Relaxed structures: HgIn2Se4

In HgIn2Se4, a fraction x of the In atoms was replaced by Al. Every composition used one cell of 14 atoms with 4 of these sites, and the atoms and the lattice relaxed.

HgIn2Se4 (C2), relaxed in PBEsol (VASP):
{"group": "C2", "cell": {"a": 8.278, "b": 11.541, "c": 5.855, "beta": 134.97}, "sites": [["Hg", "2a", 0, 0, 0], ["In", "2a", 0, 0.5001, 0], ["In", "2b", 0, 0.25, 0.5], ["Se", "4c", 0.2194, 0.6401, 0.4907], ["Se", "4c", 0.2291, 0.8599, 0.9486]]}

HgAlInSe4 (C2), relaxed in PBEsol (VASP):
{"group": "C2", "cell": {"a": 8.346, "b": 10.907, "c": 5.902, "beta": 134.98}, "sites": [["Al", "2b", 0, 0.25, 0.5], ["Hg", "2a", 0, 0, 0], ["In", "2a", 0, 0.5001, 0], ["Se", "4c", 0.24, 0.647, 0.4911], ["Se", "4c", 0.2491, 0.853, 0.9891]]}

HgAl2Se4 (C2), relaxed in PBEsol (VASP):
{"group": "C2", "cell": {"a": 8.115, "b": 10.775, "c": 5.739, "beta": 134.98}, "sites": [["Al", "2a", 0, 0.5001, 0], ["Al", "2b", 0, 0.25, 0.5], ["Hg", "2a", 0, 0.9999, 0], ["Se", "4c", 0.2227, 0.6403, 0.4616], ["Se", "4c", 0.2387, 0.3597, 0.016]]}
